KLi2F3 (Immm)

The starting structure is a calculated one, made by putting other elements into a structure from the Materials Project or the Crystallography Open Database and relaxing it with the learned potential PET-OMat.

PBEsol: plane-wave DFT (VASP), gave the structure
HSE06: hybrid DFT (VASP), at the PBEsol geometry

Computing times, on virtual CPUs of a shared Intel Xeon server
Method | k-points | One run
PBEsol (VASP) | 7×7×7 | 54 s on 1 CPU
r2SCAN (VASP) | 7×7×7 | 2.7 min on 1 CPU
MS1 (VASP) | 7×7×7 | 3.4 min on 1 CPU
HSE06 (VASP) | 4×4×4 | 2.3 min on 4 CPUs
DD-RSH-CAM (VASP) | 4×4×4 | 2.7 min on 4 CPUs
RPA@r2SCAN (VASP) | n/a | 36 min on 8 CPUs
HSE06+BSE (VASP) | 6×6×6 | 7.4 min on 16 CPUs
One run is the wall time to compute the 6-atom cell from scratch, at fixed geometry with those k-points, plus any analysis of its bands, orbitals and charges, which differs between methods. One run of DD-RSH-CAM (VASP) leaves out the run for its permittivity. The time of a method with +BSE in its name includes its semilocal bands and screening, but not the run whose gap it borrows. The RPA's time for a cell covers about twenty starts of its program, on the primitive cell and several k-meshes, which count as one run.

For the thermal conductivity, force constants were fitted to randomly displaced supercells, with k-meshes of their own, for the phonons' Boltzmann equation with three-phonon, four-phonon and isotope scattering. The crystal is perfect, ordered and at its 0 K volume, and conduction and scattering by electrons are left out. With r2SCAN or PBEsol, half of about 90 measured crystals came within a fifth and nine in ten within a factor of 2, not counting the softest and most anharmonic, for which no value is given. Heat that tunnels between modes is added, by Wigner's formula. Where no program gave Born charges under r2SCAN, PBEsol's were used, which in eleven tests changed a value by up to 4%. Where vibrations are sensitive to thermal motion, as here, PBEsol has typically come out a sixth too low. A random alloy can conduct several times less than an ordered one, and tens of times less if its masses differ widely. A learned potential lacks long-range dipole forces, and is typically 10 to 25% from DFT.

data_KLi2F3
_symmetry_space_group_name_H-M 'Immm'
_symmetry_Int_Tables_number 71
_cell_length_a 3.446
_cell_length_b 4.022
_cell_length_c 9.908
_cell_angle_alpha 90
_cell_angle_beta 90
_cell_angle_gamma 90
loop_
_atom_site_label
_atom_site_fract_x
_atom_site_fract_y
_atom_site_fract_z
Li1 0 0 0.3088
F1 0 0 0.5
F2 0.5 0 0.2197
K1 0 0 0

Property | PBEsol | HSE06
Band gap (eV) | 7.17 | 9.51
Formation energy (eV/atom) | −2.881 | n/a
Volume per atom (Å³) | 11.44 | n/a
Mean lattice thermal conductivity at 300 K (W/(m K)) | 3.13 | n/a

In PBEsol the gap is direct; the valence edge is mainly F p; the conduction edge is mainly F s, K s and Li s. The hybrid DD-RSH-CAM in the program VASP disagrees on the band gap, giving 13.88 eV. The machine-learned potential PET-MAD-S 1.6+D3(BJ) disagrees on the mean lattice thermal conductivity at 300 K, giving 4.23 W/(m K). Excitons were added by the Bethe-Salpeter equation (HSE06+BSE, in VASP), on PBEsol bands moved rigidly to the gap of HSE06. In tests, such excitons' binding energies lay up to 35% above those of published calculations. The ions are held still. In a polar crystal their screening weakens the real binding, at times severalfold if it is well under 1 eV. The equation's k-mesh and limited bands can put its refractive index 5% off, or 10% near the absorption edge. HSE06's gap is often 1 to 3 eV too narrow in a wide-gap crystal, and about 1 eV in a thin film, which puts the excitons too low by as much, and an index up to 15% too high. In HSE06+BSE, the lowest direct exciton's binding energy is 1.73 eV, the lowest bright exciton's energy is 7.78 eV and the mean refractive index at 589 nm is 1.48. The binding energy counts from the smallest direct gap, and that exciton is bright.

At 0 K, PBEsol finds no imaginary vibration at the zone centre. The RPA's numerical error is about 5 meV per atom in a crystal with a clear gap and 15 in one without, or at times three times that, so it doesn't resolve smaller differences. In RPA@r2SCAN (VASP), at the PBEsol geometry and so with some strain energy, this crystal's formation energy from the elements is −3.073 eV/atom.